Relaxed structures: KBiS2

The K and Bi atoms of KBiS2 were arranged in different patterns on the sites that they share. All patterns used one cell of 16 atoms with 8 of these sites, and the atoms and the lattice relaxed.

KBiS2 (Cmmm), P2/m order with 67% unlike pairs, relaxed in PBEsol:
{"group": "Cmmm", "cell": {"a": 8.37, "b": 11.406, "c": 4.185}, "sites": [["Bi", "2c", 0, 0.5, 0.5], ["Bi", "2d", 0, 0, 0.5], ["K", "4e", 0.25, 0.25, 0], ["S", "4g", 0.2497, 0.5, 0], ["S", "4j", 0, 0.2497, 0.5]]}

KBiS2 (Imma), unstable to distortion according to a learned potential, relaxed in PBEsol:
{"group": "Imma", "cell": {"a": 8.172, "b": 11.89, "c": 8.444}, "sites": [["Bi", "4b", 0, 0, 0.5], ["Bi", "4d", 0.25, 0.25, 0.75], ["K", "4a", 0, 0, 0], ["K", "4c", 0.25, 0.25, 0.25], ["S", "4e", 0, 0.25, 0.5163], ["S", "4e", 0, 0.25, 0.9709], ["S", "8g", 0.25, 0.0124, 0.75]]}

KBiS2 (R-3m), P2/m order with 50% unlike pairs, relaxed in PBEsol:
{"group": "R-3m", "cell": {"a": 4.09, "c": 22.013}, "sites": [["Bi", "3a", 0, 0, 0], ["K", "3b", 0, 0, 0.5], ["S", "6c", 0, 0, 0.2622]]}
